Crystal record: Ba4AsCl5 (Immm)

This crystal was modelled from Ba4AsBr5 (Immm) by replacing Br by Cl.

Our DFT code relaxed the cell in HSE06, with our DFT code's soft PAW datasets, plane waves to 420 eV, Gaussian smearing of 0.02 eV, and energies, forces and stresses corrected to twice the k-points along each axis by r2SCAN's change. A copy was also relaxed with r2SCAN (our DFT code) and the machine-learned potential PET-OMat-S.

Computing times, on virtual CPUs of a shared AMD EPYC server
Method | k-points | One run
HSE06 (our DFT code) | 3×3×3 | 38 s on 2 CPUs
r2SCAN (our DFT code) | 5×5×5 | 78 s on 1 CPU
LAK (VASP) | 5×5×5 | not given
mTASK (VASP) | 5×5×5 | not given
DD-r2SCANH (our DFT code) | 3×3×3 | 1.7 min on 2 CPUs
PET-OMat-S | n/a | under 1 s on 1 CPU
One run is the wall time to compute the 10-atom cell from scratch, at fixed geometry with those k-points, plus any analysis of its bands, orbitals and charges, which differs between methods. One run of DD-r2SCANH (our DFT code) leaves out the run for its permittivity. Semilocal runs correct the energies, forces and stresses of HSE06 (our DFT code) for a coarse k-mesh, and a single run's time leaves them out.

The HSE06 k-mesh is coarse, which can put its gap about 0.05 eV off.

Method | Band gap (eV) | Formation energy (eV/atom) | Volume per atom (Å³) | Bulk modulus (GPa)
HSE06 | 2.32 | −2.410 | 36.78 | n/a
r2SCAN | 1.84 | −2.545 | 36.63 | n/a
PET-OMat-S | n/a | −2.337 | 37.66 | 23

In HSE06 the gap is direct. The hybrid DD-r2SCANH in our DFT code disagrees on the band gap, giving 3.35 eV. mTASK in the program VASP disagrees on the band gap, giving 3.28 eV.

At 0 K, HSE06 finds no imaginary vibration at the zone centre.

The crystal is orthorhombic (Immm). Its primitive cell in JSON:
{"lattice_angstrom": [[-4.8116, 0.0, 0.0], [0.0, 8.6635, 0.0], [2.4058, -4.3317, -8.8237]], "species": ["As", "Cl", "Cl", "Cl", "Cl", "Cl", "Ba", "Ba", "Ba", "Ba"], "fractional": [[0.5, 0.5, 0.0], [0.5, 0.0, 0.0], [0.8247, 0.0896, 0.6494], [0.1753, 0.9104, 0.3506], [0.8247, 0.5598, 0.6494], [0.1753, 0.4402, 0.3506], [0.0, 0.2505, 0.0], [0.0, 0.7495, 0.0], [0.6882, 0.6882, 0.3764], [0.3118, 0.3118, 0.6236]]}